Relaxed structures: RuAgCu2

In RuAgCu2, every Ru atom was replaced by Mo, Rh or Ir. Each began in the structure of RuAgCu2, and the atoms and the lattice relaxed within its symmetry.

RuAgCu2 (Pmm2), relaxed in PBEsol (our DFT code):
{"group": "Pmm2", "cell": {"a": 2.548, "b": 4.5, "c": 4.661}, "sites": [["Ag", "1c", 0.5, 0, 0.855], ["Cu", "1a", 0, 0, 0.352], ["Cu", "1d", 0.5, 0.5, 0.1537], ["Ru", "1b", 0, 0.5, 0.6393]]}

RuAgCu2 (Pmm2), relaxed in LDA (VASP):
{"group": "Pmm2", "cell": {"a": 2.527, "b": 4.462, "c": 4.613}, "sites": [["Ag", "1c", 0.5, 0, 0.8556], ["Cu", "1a", 0, 0, 0.3518], ["Cu", "1d", 0.5, 0.5, 0.1533], ["Ru", "1b", 0, 0.5, 0.6394]]}

RuAgCu2 (Pmm2), relaxed in mBEEF (VASP):
{"group": "Pmm2", "cell": {"a": 2.549, "b": 4.527, "c": 4.679}, "sites": [["Ag", "1c", 0.5, 0, 0.8555], ["Cu", "1a", 0, 0, 0.3542], ["Cu", "1d", 0.5, 0.5, 0.1529], ["Ru", "1b", 0, 0.5, 0.6373]]}

RuAgCu2 (Pmm2), relaxed in r2SCAN+SOC (our DFT code):
{"group": "Pmm2", "cell": {"a": 2.554, "b": 4.538, "c": 4.699}, "sites": [["Ag", "1c", 0.5, 0, 0.8578], ["Cu", "1a", 0, 0, 0.3546], ["Cu", "1d", 0.5, 0.5, 0.1515], ["Ru", "1b", 0, 0.5, 0.6361]]}

RuAgCu2 (Pmm2), relaxed in HSE06 (our DFT code):
{"group": "Pmm2", "cell": {"a": 2.536, "b": 4.584, "c": 4.76}, "sites": [["Ag", "1c", 0.5, 0, 0.8539], ["Cu", "1a", 0, 0, 0.3544], ["Cu", "1d", 0.5, 0.5, 0.1521], ["Ru", "1b", 0, 0.5, 0.6396]]}

MoAgCu2 (Pmm2), unstable to distortion according to a learned potential, relaxed in PBEsol (our DFT code):
{"group": "Pmm2", "cell": {"a": 2.575, "b": 4.476, "c": 4.808}, "sites": [["Ag", "1c", 0.5, 0, 0.8577], ["Cu", "1a", 0, 0, 0.3467], ["Cu", "1d", 0.5, 0.5, 0.1562], ["Mo", "1b", 0, 0.5, 0.6393]]}

MoAgCu2 (Pmm2), unstable to distortion according to a learned potential, relaxed in LDA (VASP):
{"group": "Pmm2", "cell": {"a": 2.556, "b": 4.435, "c": 4.764}, "sites": [["Ag", "1c", 0.5, 0, 0.8583], ["Cu", "1a", 0, 0, 0.3456], ["Cu", "1d", 0.5, 0.5, 0.1565], ["Mo", "1b", 0, 0.5, 0.6397]]}

MoAgCu2 (Pmm2), unstable to distortion according to a learned potential, relaxed in mBEEF (VASP):
{"group": "Pmm2", "cell": {"a": 2.58, "b": 4.47, "c": 4.854}, "sites": [["Ag", "1c", 0.5, 0, 0.8569], ["Cu", "1a", 0, 0, 0.3436], ["Cu", "1d", 0.5, 0.5, 0.1595], ["Mo", "1b", 0, 0.5, 0.64]]}

MoAgCu2 (Pmm2), unstable to distortion according to a learned potential, relaxed in r2SCAN+SOC (our DFT code):
{"group": "Pmm2", "cell": {"a": 2.578, "b": 4.508, "c": 4.861}, "sites": [["Ag", "1c", 0.5, 0, 0.8604], ["Cu", "1a", 0, 0, 0.3487], ["Cu", "1d", 0.5, 0.5, 0.1543], ["Mo", "1b", 0, 0.5, 0.6366]]}

MoAgCu2 (Pmm2), unstable to distortion according to a learned potential, relaxed in HSE06 (our DFT code):
{"group": "Pmm2", "cell": {"a": 2.563, "b": 4.533, "c": 4.924}, "sites": [["Ag", "1c", 0.5, 0, 0.8572], ["Cu", "1a", 0, 0, 0.3478], ["Cu", "1d", 0.5, 0.5, 0.1554], ["Mo", "1b", 0, 0.5, 0.6397]]}

RhAgCu2 (Pmm2), relaxed in r2SCAN (our DFT code):
{"group": "Pmm2", "cell": {"a": 2.67, "b": 4.475, "c": 4.572}, "sites": [["Ag", "1c", 0.5, 0, 0.849], ["Cu", "1a", 0, 0, 0.3454], ["Cu", "1d", 0.5, 0.5, 0.1605], ["Rh", "1b", 0, 0.5, 0.6451]]}

RhAgCu2 (Pmm2), relaxed in PBEsol (our DFT code):
{"group": "Pmm2", "cell": {"a": 2.653, "b": 4.445, "c": 4.543}, "sites": [["Ag", "1c", 0.5, 0, 0.8469], ["Cu", "1a", 0, 0, 0.3436], ["Cu", "1d", 0.5, 0.5, 0.1616], ["Rh", "1b", 0, 0.5, 0.6479]]}

RhAgCu2 (Pmm2), relaxed in LDA (VASP):
{"group": "Pmm2", "cell": {"a": 2.629, "b": 4.405, "c": 4.495}, "sites": [["Ag", "1c", 0.5, 0, 0.8473], ["Cu", "1a", 0, 0, 0.3435], ["Cu", "1d", 0.5, 0.5, 0.1612], ["Rh", "1b", 0, 0.5, 0.648]]}

RhAgCu2 (Pmm2), relaxed in mBEEF (VASP):
{"group": "Pmm2", "cell": {"a": 2.658, "b": 4.458, "c": 4.565}, "sites": [["Ag", "1c", 0.5, 0, 0.8475], ["Cu", "1a", 0, 0, 0.3429], ["Cu", "1d", 0.5, 0.5, 0.1625], ["Rh", "1b", 0, 0.5, 0.6471]]}

RhAgCu2 (Pmm2), relaxed in r2SCAN+SOC (our DFT code):
{"group": "Pmm2", "cell": {"a": 2.668, "b": 4.475, "c": 4.575}, "sites": [["Ag", "1c", 0.5, 0, 0.8492], ["Cu", "1a", 0, 0, 0.3454], ["Cu", "1d", 0.5, 0.5, 0.1604], ["Rh", "1b", 0, 0.5, 0.645]]}

RhAgCu2 (Pmm2), relaxed in HSE06 (our DFT code):
{"group": "Pmm2", "cell": {"a": 2.675, "b": 4.517, "c": 4.61}, "sites": [["Ag", "1c", 0.5, 0, 0.8468], ["Cu", "1a", 0, 0, 0.3461], ["Cu", "1d", 0.5, 0.5, 0.1601], ["Rh", "1b", 0, 0.5, 0.647]]}

IrAgCu2 (Pmm2), relaxed in r2SCAN (our DFT code):
{"group": "Pmm2", "cell": {"a": 2.633, "b": 4.544, "c": 4.614}, "sites": [["Ag", "1c", 0.5, 0, 0.8577], ["Cu", "1a", 0, 0, 0.3544], ["Cu", "1d", 0.5, 0.5, 0.1517], ["Ir", "1b", 0, 0.5, 0.6362]]}

IrAgCu2 (Pmm2), relaxed in PBEsol (our DFT code):
{"group": "Pmm2", "cell": {"a": 2.63, "b": 4.502, "c": 4.576}, "sites": [["Ag", "1c", 0.5, 0, 0.8539], ["Cu", "1a", 0, 0, 0.351], ["Cu", "1d", 0.5, 0.5, 0.1546], ["Ir", "1b", 0, 0.5, 0.6405]]}

IrAgCu2 (Pmm2), relaxed in LDA (VASP):
{"group": "Pmm2", "cell": {"a": 2.618, "b": 4.466, "c": 4.527}, "sites": [["Ag", "1c", 0.5, 0, 0.8541], ["Cu", "1a", 0, 0, 0.3502], ["Cu", "1d", 0.5, 0.5, 0.1546], ["Ir", "1b", 0, 0.5, 0.6412]]}

IrAgCu2 (Pmm2), relaxed in mBEEF (VASP):
{"group": "Pmm2", "cell": {"a": 2.614, "b": 4.504, "c": 4.598}, "sites": [["Ag", "1c", 0.5, 0, 0.8552], ["Cu", "1a", 0, 0, 0.3539], ["Cu", "1d", 0.5, 0.5, 0.1534], ["Ir", "1b", 0, 0.5, 0.6375]]}

IrAgCu2 (Pmm2), relaxed in r2SCAN+SOC (our DFT code):
{"group": "Pmm2", "cell": {"a": 2.649, "b": 4.534, "c": 4.599}, "sites": [["Ag", "1c", 0.5, 0, 0.8562], ["Cu", "1a", 0, 0, 0.3533], ["Cu", "1d", 0.5, 0.5, 0.1528], ["Ir", "1b", 0, 0.5, 0.6376]]}

IrAgCu2 (Pmm2), relaxed in HSE06 (our DFT code):
{"group": "Pmm2", "cell": {"a": 2.597, "b": 4.583, "c": 4.72}, "sites": [["Ag", "1c", 0.5, 0, 0.856], ["Cu", "1a", 0, 0, 0.3545], ["Cu", "1d", 0.5, 0.5, 0.1526], ["Ir", "1b", 0, 0.5, 0.6369]]}
